Relaxed structures: WN

The amount of O in strained WN was varied, by putting it in place of one N atom in cells of 36, 16 and 8 atoms. In each cell the atoms and the lattice normal to the strained plane relaxed.

WN (P-6m2), under +0.8% of biaxial strain in the (0001) plane, relaxed in PBEsol (VASP):
{"group": "P-6m2", "cell": {"a": 2.866, "c": 2.867}, "sites": [["N", "1e", "2/3", "1/3", 0], ["W", "1b", 0, 0, 0.5]]}

O substituting for N in WN (P-6m2), under +0.8% of biaxial strain in the (0001) plane, 5.56% O, relaxed in PBEsol (VASP):
{"group": "R3m", "cell": {"a": 8.597, "c": 17.379}, "sites": [["N", "3a", 0, 0, 0.0613], ["N", "3a", 0, 0, 0.4006], ["N", "3a", 0, 0, 0.5615], ["N", "3a", 0, 0, 0.7277], ["N", "3a", 0, 0, 0.8932], ["N", "18c", 0.0005, 0.3295, 0.2179], ["N", "18c", 0.0026, 0.3335, 0.7179], ["O", "3a", 0, 0, 0.2496], ["W", "9b", 0.1013, 0.5507, 0.9751], ["W", "9b", 0.106, 0.553, 0.8013], ["W", "9b", 0.1083, 0.5541, 0.14], ["W", "9b", 0.1088, 0.5544, 0.4718], ["W", "9b", 0.1103, 0.5552, 0.3046], ["W", "9b", 0.1105, 0.5553, 0.6375]]}

O substituting for N in WN (P-6m2), under +0.8% of biaxial strain in the (0001) plane, 12.5% O, relaxed in PBEsol (VASP):
{"group": "P3m1", "cell": {"a": 5.731, "c": 5.856}, "sites": [["N", "1b", "1/3", "2/3", 0.4868], ["N", "3d", 0.33, 0.165, 0.5112], ["N", "3d", 0.337, 0.1685, 0.0125], ["O", "1b", "1/3", "2/3", 0.9378], ["W", "1a", 0, 0, 0.2393], ["W", "1a", 0, 0, 0.7489], ["W", "3d", 0.5044, 0.0088, 0.2661], ["W", "3d", 0.5091, 0.0181, 0.7507]]}

O substituting for N in WN (P-6m2), under +0.8% of biaxial strain in the (0001) plane, 25% O, relaxed in PBEsol (VASP):
8
Lattice="-1.4329 2.4818 -2.9241 1.4329 -2.4818 -2.9241 -2.8657 -4.9636 0" pbc="T T T"
W -1.384 -2.453 -4.446
W -0.096 -0.055 -4.386
N -1.512 -5.837 -2.924
N -0.014 -3.307 -2.924
O -2.674 -3.199 -2.924
N -1.438 -0.84 -2.924
W -0.096 -0.055 -1.462
W -1.384 -2.453 -1.402
